Relaxed structures: HfTa2NbC4

One point defect at a time was put into HfTa2NbC4: Hf vacancy; Nb-on-Ta antisite. The perfect cell has 32 atoms. Its lattice was held, and the atoms relaxed.

A neutral Hf vacancy in HfTa2NbC4 (I4/mmm), 32-atom cell, relaxed in PBEsol (VASP):
{"group": "I4/mmm", "cell": {"a": 6.336, "c": 17.913}, "sites": [["C", "4e", 0, 0, 0.1256], ["C", "4e", 0, 0, 0.3753], ["C", "8f", 0.25, 0.25, 0.25], ["C", "8g", 0, 0.5, 0.1244], ["C", "8h", 0.2498, 0.2498, 0], ["Hf", "2b", 0, 0, 0.5], ["Hf", "4d", 0, 0.5, 0.25], ["Nb", "4c", 0, 0.5, 0], ["Nb", "4e", 0, 0, 0.254], ["Ta", "16m", 0.2444, 0.2444, 0.1211]]}

A neutral Nb-on-Ta antisite in HfTa2NbC4 (I4/mmm), 32-atom cell, relaxed in PBEsol (VASP):
{"group": "I-42m", "cell": {"a": 6.336, "c": 17.913}, "sites": [["C", "4e", 0, 0, 0.1257], ["C", "4e", 0, 0, 0.3748], ["C", "8h", 0, 0.5, 0.125], ["C", "8i", 0.2487, 0.2487, 0.5], ["C", "8i", 0.2499, 0.2499, 0.75], ["Hf", "8i", 0.2499, 0.2499, 0.3752], ["Nb", "2a", 0, 0, 0], ["Nb", "8i", 0.2489, 0.2489, 0.1248], ["Ta", "2b", 0, 0, 0.5], ["Ta", "4c", 0, 0.5, 0], ["Ta", "4d", 0, 0.5, 0.25], ["Ta", "4e", 0, 0, 0.25]]}
